Relaxed structures: Si3C2

Biaxial strain was applied to Si3C2 in the (001) plane. Positive strain is tensile. The atoms and the rest of the lattice relaxed, so that the only stress is the imposed one.

Si3C2 (Cm), relaxed in r2SCAN:
{"group": "Cm", "cell": {"a": 17.969, "b": 2.94, "c": 4.668, "beta": 104.89}, "sites": [["C", "2a", 0.2036, 0.5, 0.9831], ["C", "2a", 0.4063, 0.5, 0.1158], ["C", "2a", 0.4143, 0, 0.9274], ["C", "2a", 0.4792, 0, 0.7597], ["Si", "2a", 0.0927, 0.5, 0.9886], ["Si", "2a", 0.0931, 0, 0.3823], ["Si", "2a", 0.2052, 0, 0.7486], ["Si", "2a", 0.3075, 0.5, 0.2193], ["Si", "2a", 0.3199, 0, 0.618], ["Si", "2a", 0.4783, 0.5, 0.5072]]}

Si3C2 (Cm), relaxed in PBEsol:
{"group": "Cm", "cell": {"a": 17.998, "b": 2.897, "c": 4.654, "beta": 104.71}, "sites": [["C", "2a", 0.0211, 0.5, 0.2364], ["C", "2a", 0.0846, 0.5, 0.0664], ["C", "2a", 0.0931, 0, 0.886], ["C", "2a", 0.297, 0, 0.0132], ["Si", "2a", 0.0226, 0, 0.493], ["Si", "2a", 0.179, 0.5, 0.3779], ["Si", "2a", 0.1926, 0, 0.786], ["Si", "2a", 0.2946, 0.5, 0.2536], ["Si", "2a", 0.4075, 0.5, 0.6164], ["Si", "2a", 0.4077, 0, 0.0211]]}

Si3C2 (Cm), relaxed in HSE06:
{"group": "Cm", "cell": {"a": 17.997, "b": 2.895, "c": 4.653, "beta": 104.76}, "sites": [["C", "2a", 0.204, 0.5, 0.987], ["C", "2a", 0.4065, 0.5, 0.1143], ["C", "2a", 0.4147, 0, 0.9311], ["C", "2a", 0.4788, 0, 0.7616], ["Si", "2a", 0.0924, 0.5, 0.9797], ["Si", "2a", 0.0927, 0, 0.3843], ["Si", "2a", 0.2051, 0, 0.7475], ["Si", "2a", 0.3076, 0.5, 0.2154], ["Si", "2a", 0.3205, 0, 0.6225], ["Si", "2a", 0.4778, 0.5, 0.5066]]}

Si3C2 (Cm), -1.6% biaxial strain in the (001) plane, relaxed in r2SCAN:
{"group": "Cm", "cell": {"a": 17.684, "b": 2.892, "c": 4.721, "beta": 104.77}, "sites": [["C", "2a", 0.2029, 0.5, 0.9824], ["C", "2a", 0.4066, 0.5, 0.1151], ["C", "2a", 0.4146, 0, 0.9306], ["C", "2a", 0.4796, 0, 0.7609], ["Si", "2a", 0.0923, 0.5, 0.9875], ["Si", "2a", 0.0935, 0, 0.3798], ["Si", "2a", 0.2048, 0, 0.748], ["Si", "2a", 0.3071, 0.5, 0.2197], ["Si", "2a", 0.3203, 0, 0.6185], ["Si", "2a", 0.4783, 0.5, 0.5076]]}

Si3C2 (Cm), -1.6% biaxial strain in the (001) plane, relaxed in PBEsol:
{"group": "Cm", "cell": {"a": 17.712, "b": 2.851, "c": 4.711, "beta": 104.5}, "sites": [["C", "2a", 0.2027, 0.5, 0.987], ["C", "2a", 0.4072, 0.5, 0.1138], ["C", "2a", 0.4157, 0, 0.9374], ["C", "2a", 0.4789, 0, 0.7644], ["Si", "2a", 0.0918, 0.5, 0.9748], ["Si", "2a", 0.0929, 0, 0.3815], ["Si", "2a", 0.2051, 0, 0.7462], ["Si", "2a", 0.3071, 0.5, 0.2149], ["Si", "2a", 0.3216, 0, 0.623], ["Si", "2a", 0.4771, 0.5, 0.5071]]}

Si3C2 (Cm), -1.6% biaxial strain in the (001) plane, relaxed in HSE06:
{"group": "Cm", "cell": {"a": 17.71, "b": 2.849, "c": 4.705, "beta": 104.66}, "sites": [["C", "2a", 0.2033, 0.5, 0.9862], ["C", "2a", 0.4069, 0.5, 0.1138], ["C", "2a", 0.415, 0, 0.9341], ["C", "2a", 0.479, 0, 0.7626], ["Si", "2a", 0.092, 0.5, 0.9793], ["Si", "2a", 0.0931, 0, 0.3815], ["Si", "2a", 0.2048, 0, 0.7469], ["Si", "2a", 0.3073, 0.5, 0.2161], ["Si", "2a", 0.321, 0, 0.6226], ["Si", "2a", 0.4777, 0.5, 0.507]]}

Si3C2 (Cm), -0.8% biaxial strain in the (001) plane, relaxed in r2SCAN:
{"group": "Cm", "cell": {"a": 17.827, "b": 2.916, "c": 4.694, "beta": 104.83}, "sites": [["C", "2a", 0.2032, 0.5, 0.9828], ["C", "2a", 0.4065, 0.5, 0.1156], ["C", "2a", 0.4145, 0, 0.929], ["C", "2a", 0.4794, 0, 0.7603], ["Si", "2a", 0.0925, 0.5, 0.988], ["Si", "2a", 0.0933, 0, 0.381], ["Si", "2a", 0.205, 0, 0.7483], ["Si", "2a", 0.3073, 0.5, 0.2194], ["Si", "2a", 0.32, 0, 0.6183], ["Si", "2a", 0.4783, 0.5, 0.5074]]}

Si3C2 (Cm), -0.8% biaxial strain in the (001) plane, relaxed in PBEsol:
{"group": "Cm", "cell": {"a": 17.856, "b": 2.874, "c": 4.682, "beta": 104.62}, "sites": [["C", "2a", 0.2028, 0.5, 0.9869], ["C", "2a", 0.407, 0.5, 0.1139], ["C", "2a", 0.4155, 0, 0.9354], ["C", "2a", 0.4789, 0, 0.764], ["Si", "2a", 0.092, 0.5, 0.977], ["Si", "2a", 0.0927, 0, 0.3825], ["Si", "2a", 0.2052, 0, 0.7463], ["Si", "2a", 0.3072, 0.5, 0.2143], ["Si", "2a", 0.3213, 0, 0.6225], ["Si", "2a", 0.4772, 0.5, 0.5071]]}

Si3C2 (Cm), -0.8% biaxial strain in the (001) plane, relaxed in HSE06:
{"group": "Cm", "cell": {"a": 17.853, "b": 2.872, "c": 4.679, "beta": 104.73}, "sites": [["C", "2a", 0.2036, 0.5, 0.9866], ["C", "2a", 0.4067, 0.5, 0.114], ["C", "2a", 0.4148, 0, 0.9326], ["C", "2a", 0.4789, 0, 0.7621], ["Si", "2a", 0.0922, 0.5, 0.9794], ["Si", "2a", 0.0929, 0, 0.3829], ["Si", "2a", 0.205, 0, 0.7473], ["Si", "2a", 0.3075, 0.5, 0.2158], ["Si", "2a", 0.3207, 0, 0.6225], ["Si", "2a", 0.4777, 0.5, 0.5069]]}

Si3C2 (Cm), +0.8% biaxial strain in the (001) plane, relaxed in r2SCAN:
{"group": "Cm", "cell": {"a": 18.103, "b": 2.963, "c": 4.642, "beta": 104.78}, "sites": [["C", "2a", 0.204, 0.5, 0.4246], ["C", "2a", 0.4062, 0.5, 0.6961], ["C", "2a", 0.4141, 0, 0.9025], ["C", "2a", 0.479, 0, 0.1991], ["Si", "2a", 0.0928, 0.5, 0.1964], ["Si", "2a", 0.0929, 0, 0.8021], ["Si", "2a", 0.2054, 0, 0.662], ["Si", "2a", 0.3076, 0.5, 0.3963], ["Si", "2a", 0.3197, 0, 0.0214], ["Si", "2a", 0.4783, 0.5, 0.4496]]}

Si3C2 (Cm), +0.8% biaxial strain in the (001) plane, relaxed in PBEsol:
{"group": "Cm", "cell": {"a": 18.144, "b": 2.92, "c": 4.624, "beta": 104.75}, "sites": [["C", "2a", 0.0213, 0.5, 0.2372], ["C", "2a", 0.0848, 0.5, 0.0682], ["C", "2a", 0.0933, 0, 0.8858], ["C", "2a", 0.2966, 0, 0.0126], ["Si", "2a", 0.0226, 0, 0.4931], ["Si", "2a", 0.1792, 0.5, 0.378], ["Si", "2a", 0.1924, 0, 0.7863], ["Si", "2a", 0.2945, 0.5, 0.2534], ["Si", "2a", 0.4075, 0, 0.0205], ["Si", "2a", 0.4076, 0.5, 0.615]]}

Si3C2 (Cm), +0.8% biaxial strain in the (001) plane, relaxed in HSE06:
{"group": "Cm", "cell": {"a": 18.137, "b": 2.919, "c": 4.627, "beta": 104.75}, "sites": [["C", "2a", 0.2044, 0.5, 0.4214], ["C", "2a", 0.4064, 0.5, 0.6982], ["C", "2a", 0.4145, 0, 0.8995], ["C", "2a", 0.4786, 0, 0.1962], ["Si", "2a", 0.0925, 0.5, 0.2049], ["Si", "2a", 0.0925, 0, 0.7992], ["Si", "2a", 0.2052, 0, 0.6627], ["Si", "2a", 0.3078, 0.5, 0.4004], ["Si", "2a", 0.3204, 0, 0.0184], ["Si", "2a", 0.4777, 0.5, 0.449]]}

Si3C2 (Cm), +1.6% biaxial strain in the (001) plane, relaxed in r2SCAN:
{"group": "Cm", "cell": {"a": 18.212, "b": 2.986, "c": 4.616, "beta": 104.38}, "sites": [["C", "2a", 0.2045, 0.5, 0.4254], ["C", "2a", 0.4059, 0.5, 0.6953], ["C", "2a", 0.414, 0, 0.9038], ["C", "2a", 0.4787, 0, 0.1992], ["Si", "2a", 0.0928, 0, 0.8002], ["Si", "2a", 0.0929, 0.5, 0.1962], ["Si", "2a", 0.2056, 0, 0.6622], ["Si", "2a", 0.3078, 0.5, 0.3967], ["Si", "2a", 0.3196, 0, 0.0214], ["Si", "2a", 0.4782, 0.5, 0.4496]]}

Si3C2 (Cm), +1.6% biaxial strain in the (001) plane, relaxed in PBEsol:
{"group": "Cm", "cell": {"a": 18.252, "b": 2.944, "c": 4.597, "beta": 104.35}, "sites": [["C", "2a", 0.2039, 0.5, 0.4202], ["C", "2a", 0.4064, 0.5, 0.6985], ["C", "2a", 0.415, 0, 0.8999], ["C", "2a", 0.4784, 0, 0.1947], ["Si", "2a", 0.0922, 0, 0.798], ["Si", "2a", 0.0927, 0.5, 0.2053], ["Si", "2a", 0.2056, 0, 0.6644], ["Si", "2a", 0.3078, 0.5, 0.4018], ["Si", "2a", 0.3206, 0, 0.0191], ["Si", "2a", 0.4774, 0.5, 0.448]]}

Si3C2 (Cm), +1.6% biaxial strain in the (001) plane, relaxed in HSE06:
{"group": "Cm", "cell": {"a": 18.242, "b": 2.942, "c": 4.604, "beta": 104.34}, "sites": [["C", "2a", 0.2049, 0.5, 0.4222], ["C", "2a", 0.4061, 0.5, 0.6977], ["C", "2a", 0.4143, 0, 0.9009], ["C", "2a", 0.4784, 0, 0.1965], ["Si", "2a", 0.0924, 0, 0.7973], ["Si", "2a", 0.0927, 0.5, 0.2045], ["Si", "2a", 0.2054, 0, 0.6628], ["Si", "2a", 0.308, 0.5, 0.4007], ["Si", "2a", 0.3202, 0, 0.0185], ["Si", "2a", 0.4777, 0.5, 0.449]]}

Si3C2 (Cm), +1.6% biaxial strain in the (001) plane, other dimensions held, relaxed in r2SCAN:
{"group": "Cm", "cell": {"a": 18.214, "b": 2.986, "c": 4.672, "beta": 104.58}, "sites": [["C", "2a", 0.2045, 0.5, 0.4266], ["C", "2a", 0.4062, 0.5, 0.6961], ["C", "2a", 0.4139, 0, 0.9038], ["C", "2a", 0.4786, 0, 0.1992], ["Si", "2a", 0.0928, 0, 0.801], ["Si", "2a", 0.0929, 0.5, 0.1942], ["Si", "2a", 0.2055, 0, 0.6615], ["Si", "2a", 0.308, 0.5, 0.3965], ["Si", "2a", 0.3195, 0, 0.022], ["Si", "2a", 0.4782, 0.5, 0.449]]}

Si3C2 (Cm), +1.6% biaxial strain in the (001) plane, other dimensions held, relaxed in PBEsol:
{"group": "Cm", "cell": {"a": 18.261, "b": 2.944, "c": 4.658, "beta": 104.6}, "sites": [["C", "2a", 0.2039, 0.5, 0.4216], ["C", "2a", 0.4067, 0.5, 0.6995], ["C", "2a", 0.415, 0, 0.9001], ["C", "2a", 0.4782, 0, 0.1948], ["Si", "2a", 0.0923, 0, 0.7986], ["Si", "2a", 0.0926, 0.5, 0.203], ["Si", "2a", 0.2055, 0, 0.6635], ["Si", "2a", 0.3079, 0.5, 0.4015], ["Si", "2a", 0.3205, 0, 0.02], ["Si", "2a", 0.4774, 0.5, 0.4474]]}

Si3C2 (Cm), +1.6% biaxial strain in the (001) plane, other dimensions held, relaxed in HSE06:
{"group": "Cm", "cell": {"a": 18.248, "b": 2.942, "c": 4.657, "beta": 104.55}, "sites": [["C", "2a", 0.205, 0.5, 0.4235], ["C", "2a", 0.4063, 0.5, 0.6986], ["C", "2a", 0.4143, 0, 0.9008], ["C", "2a", 0.4781, 0, 0.1964], ["Si", "2a", 0.0924, 0, 0.7978], ["Si", "2a", 0.0926, 0.5, 0.2031], ["Si", "2a", 0.2053, 0, 0.6619], ["Si", "2a", 0.3082, 0.5, 0.4006], ["Si", "2a", 0.3201, 0, 0.0189], ["Si", "2a", 0.4777, 0.5, 0.4484]]}
